Relaxed structures: AgInI2

Biaxial strain was applied to AgInI2 in the (110) plane. Positive strain is tensile. The atoms and the rest of the lattice relaxed, so that the only stress is the imposed one.

AgInI2 (I4/mcm), relaxed in r2SCAN (VASP):
{"group": "I4/mcm", "cell": {"a": 8.411, "c": 7.67}, "sites": [["Ag", "4b", 0, 0.5, 0.25], ["I", "8h", 0.1805, 0.3195, 0.5], ["In", "4a", 0, 0, 0.25]]}

AgInI2 (I4/mcm), -1% biaxial strain in the (110) plane, relaxed in r2SCAN (VASP):
{"group": "Fmmm", "cell": {"a": 7.595, "b": 11.775, "c": 11.999}, "sites": [["Ag", "8g", 0.248, 0, 0], ["I", "8h", 0, 0.1818, 0.5], ["I", "8i", 0, 0, 0.1809], ["In", "8f", 0.25, 0.25, 0.25]]}

AgInI2 (I4/mcm), -1% biaxial strain in the (110) plane, relaxed in PBEsol (VASP):
{"group": "Fmmm", "cell": {"a": 7.365, "b": 11.484, "c": 11.704}, "sites": [["Ag", "8g", 0.2474, 0, 0], ["I", "8h", 0, 0.184, 0.5], ["I", "8i", 0, 0, 0.1835], ["In", "8f", 0.25, 0.25, 0.25]]}

AgInI2 (I4/mcm), +1% biaxial strain in the (110) plane, relaxed in r2SCAN (VASP):
{"group": "Fmmm", "cell": {"a": 7.749, "b": 11.795, "c": 12.013}, "sites": [["Ag", "8g", 0.2487, 0, 0.5], ["I", "8h", 0, 0.1802, 0], ["I", "8i", 0, 0, 0.321], ["In", "8f", 0.25, 0.25, 0.25]]}

AgInI2 (I4/mcm), +1% biaxial strain in the (110) plane, relaxed in PBEsol (VASP):
{"group": "Fmmm", "cell": {"a": 7.514, "b": 11.502, "c": 11.716}, "sites": [["Ag", "8g", 0.2484, 0, 0], ["I", "8h", 0, 0.1824, 0.5], ["I", "8i", 0, 0, 0.1813], ["In", "8f", 0.25, 0.25, 0.25]]}

AgInI2 (I4/mcm), +2% biaxial strain in the (110) plane, relaxed in r2SCAN (VASP):
{"group": "Fmmm", "cell": {"a": 7.825, "b": 11.7, "c": 12.132}, "sites": [["Ag", "8g", 0.2478, 0, 0], ["I", "8h", 0, 0.18, 0.5], ["I", "8i", 0, 0, 0.1774], ["In", "8f", 0.25, 0.25, 0.25]]}

AgInI2 (I4/mcm), +2% biaxial strain in the (110) plane, relaxed in PBEsol (VASP):
{"group": "Fmmm", "cell": {"a": 7.588, "b": 11.409, "c": 11.832}, "sites": [["Ag", "8g", 0.2475, 0, 0.5], ["I", "8h", 0, 0.1822, 0], ["I", "8i", 0, 0, 0.3205], ["In", "8f", 0.25, 0.25, 0.25]]}

AgInI2 (I4/mcm), +2% biaxial strain in the (110) plane, other dimensions held, relaxed in r2SCAN (VASP):
{"group": "Fmmm", "cell": {"a": 7.825, "b": 11.894, "c": 12.132}, "sites": [["Ag", "8g", 0.2488, 0, 0], ["I", "8h", 0, 0.1784, 0.5], ["I", "8i", 0, 0, 0.177], ["In", "8f", 0.25, 0.25, 0.25]]}

AgInI2 (I4/mcm), +2% biaxial strain in the (110) plane, other dimensions held, relaxed in PBEsol (VASP):
{"group": "Fmmm", "cell": {"a": 7.588, "b": 11.6, "c": 11.832}, "sites": [["Ag", "8g", 0.2488, 0, 0.5], ["I", "8h", 0, 0.1806, 0], ["I", "8i", 0, 0, 0.321], ["In", "8f", 0.25, 0.25, 0.25]]}
